Computed properties of Sn3GeAsS2Cl (Pm)

Sn3GeAsS2Cl was derived from Sn4AsS2Cl (Pm; itself made from Ge2SSe by substitution) by replacing 25% of the Sn by Ge in an ordered pattern.

How was it computed?
We optimised the atoms and lattice with plane-wave rev-vdW-DF2 in Quantum ESPRESSO, keeping the symmetry. For comparison we relaxed it with LDA (VASP).

Computing times, on virtual CPUs of a shared server
Method | k-points | One run
rev-vdW-DF2 (Quantum ESPRESSO) | 8×9×3 | 4.2 min on 16 CPUs
LDA (VASP) | 8×9×3 | not given
One run is the wall time to compute the 8-atom cell from scratch, at fixed geometry with those k-points, plus any analysis of its bands, orbitals and charges, which differs between methods.

The density of states is a broadened average over interpolated bands, and can be 20% or more from the value at the Fermi level itself. The formation energy's elemental references include the S8 molecule.

Where are the atoms?
The crystal is monoclinic (Pm). Its primitive cell in extended XYZ format, in Å:
8
Lattice="4.4993 0 0.0003 0 3.9724 0 0.0037 0 11.221" pbc="T T T"
S 1.055 0 9.431
S 3.504 0 3.873
Cl 1.067 1.986 1.531
As 3.521 1.986 7.113
Ge 0.635 0 7.035
Sn 3.532 0 1.345
Sn 1.892 1.986 4.835
Sn 2.808 1.986 9.723

What does the calculation predict?
Property | Method and value
Band gap (eV) | rev-vdW-DF2 gives 0.08, LDA gives 0.00
Formation energy (eV/atom) | rev-vdW-DF2 gives −0.458, LDA gives −0.443
Volume per atom (Å³) | rev-vdW-DF2 gives 25.07, LDA gives 23.08
Density of states within 0.4 eV of E_F (states/eV per atom) | LDA gives 0.11

What is known of its stability?
Its rev-vdW-DF2 energy of mixing from Sn4AsS2Cl and Ge4AsS2Cl in the Pm structure is −20 meV/atom.